Relaxed structures: Na

In pure Na, every Na atom was replaced by Li or K. Each began in the structure of Na, and the atoms and the lattice relaxed within its symmetry.

Na (Im-3m), relaxed in PBE (Quantum ESPRESSO):
{"group": "Im-3m", "cell": {"a": 4.196}, "sites": [["Na", "2a", 0, 0, 0]]}

Na (Im-3m), relaxed in r2SCAN+D4 (VASP):
{"group": "Im-3m", "cell": {"a": 4.253}, "sites": [["Na", "2a", 0, 0, 0]]}

Li (Im-3m), relaxed in PBEsol (VASP):
{"group": "Im-3m", "cell": {"a": 3.424}, "sites": [["Li", "2a", 0, 0, 0]]}

K (Im-3m), relaxed in PBE (Quantum ESPRESSO):
{"group": "Im-3m", "cell": {"a": 5.214}, "sites": [["K", "2a", 0, 0, 0]]}

K (Im-3m), relaxed in r2SCAN+D4 (VASP):
{"group": "Im-3m", "cell": {"a": 5.323}, "sites": [["K", "2a", 0, 0, 0]]}
